Relaxed structures: Zn2AsBr

Films of Zn2AsBr with (11-20) faces were cut to different thicknesses. Each has the bulk's composition, and bare surfaces. Indices refer to the conventional cell of the ordered crystal (R3m). The in-plane lattice was held at the bulk's, and all atoms relaxed.

The (11-20) surface of Zn2AsBr (R3m), 4.1 Å film, relaxed in LDA (GPAW):
8
Lattice="7.0087 -0.0004 0 -2.334 6.6056 0 0 0 15.0299" pbc="T T F"
As -1.188 5.602 6.02
Br 3.716 2.266 6.81
Zn 0.717 6.499 6.947
Zn -0.902 3.798 7.463
Zn 0.265 0.496 7.567
Zn 1.884 3.196 8.083
Br 2.549 5.569 8.22
As -0.021 2.299 9.01
